Crystal record: Pt5NiGeSi2 (Amm2)

The starting structure is that of Pt2Si (P-62m), with 1/3 of the Si replaced by Ge and 1/6 of the Pt replaced by Ni in one ordered arrangement.

The geometry is from r2SCAN (our DFT code, 500 eV cutoff) under symmetry constraints. Single-point runs followed with the hybrid HISS (our DFT code). Values from PBEsol (our DFT code) and the machine-learned potential PET-OMat-S follow a separate relaxation.

Computing times, on virtual CPUs of a shared AMD EPYC server
Method | k-points | One run
r2SCAN (our DFT code) | 9×6×6 | 2.2 min on 1 CPU
r2SCAN (VASP) | 9×6×6 | not given
PBEsol (our DFT code) | 9×6×6 | 84 s on 1 CPU
r2SCAN+rVV10 (our DFT code) | 9×6×6 | 4.5 min on 2 CPUs
HSE06 (our DFT code) | 9×6×6 | 3.3 min on 8 CPUs
HISS (our DFT code) | 9×6×6 | 3.3 min on 8 CPUs
PET-OMat-S | n/a | under 1 s on 1 CPU
PBEsol+DMFT (w2dynamics) | 10×6×6 | not given
One run is the wall time to compute the 9-atom cell from scratch, at fixed geometry with those k-points, plus any analysis of its bands, orbitals and charges, which differs between methods. DMFT's k-points and times are for primitive cells, which can have fewer atoms, and one run covers its bands and all the iterations of its loop.

The properties listed below are for a state with no moment on Ni. HISS tends to make a metal's bands too wide and its moments too large, so a GGA is often nearer to measurement. HISS is a doubly range-separated hybrid on PBE, with exact exchange only at middle range. The density of states is a broadened average over interpolated bands, and can be 20% or more from the value at the Fermi level itself.

Formation energy (eV/atom): r2SCAN gives −0.510, PBEsol gives −0.535, PET-OMat-S gives −0.498
Volume per atom (Å³): r2SCAN gives 14.53, PBEsol gives 14.29, PET-OMat-S gives 14.84
Bulk modulus (GPa): PBEsol gives 215
Density of states at E_F (states/eV per atom): r2SCAN gives 0.22, PBEsol gives 0.23, HISS gives 0.14
Shear modulus (GPa): PBEsol gives 35
Debye temperature from elasticity (K): PBEsol gives 213
Highest phonon at Γ (cm⁻¹): PBEsol gives 423, PET-OMat-S gives 420

It has no band gap in r2SCAN. It has none in HSE06 or HISS either. Dynamical mean-field theory (PBEsol+DMFT in w2dynamics; U = 8.5 eV and J = 0.93 eV on Ni d) describes the paramagnet at 600 K. Such results depend on U and J. The paramagnet is a Fermi liquid. It has a mass enhancement of 1.2 and no large unscreened d moment.

At 0 K, PBEsol finds no imaginary vibration at the zone centre, though PET-OMat-S finds a vibration that is very soft or unstable.

The crystal is orthorhombic, Amm2 (No. 38), with a = 3.562 Å, b = 11.504 Å, c = 6.382 Å. Its sites are Si 4d (0, 0.1726, 0.491); Ni 2b (1/2, 0, 0.617); Ge 2b (1/2, 0, 0.995); Pt 4e (1/2, 0.1890, 0.205), 2a (0, 0, 0.299), 4d (0, 0.3639, 0.348).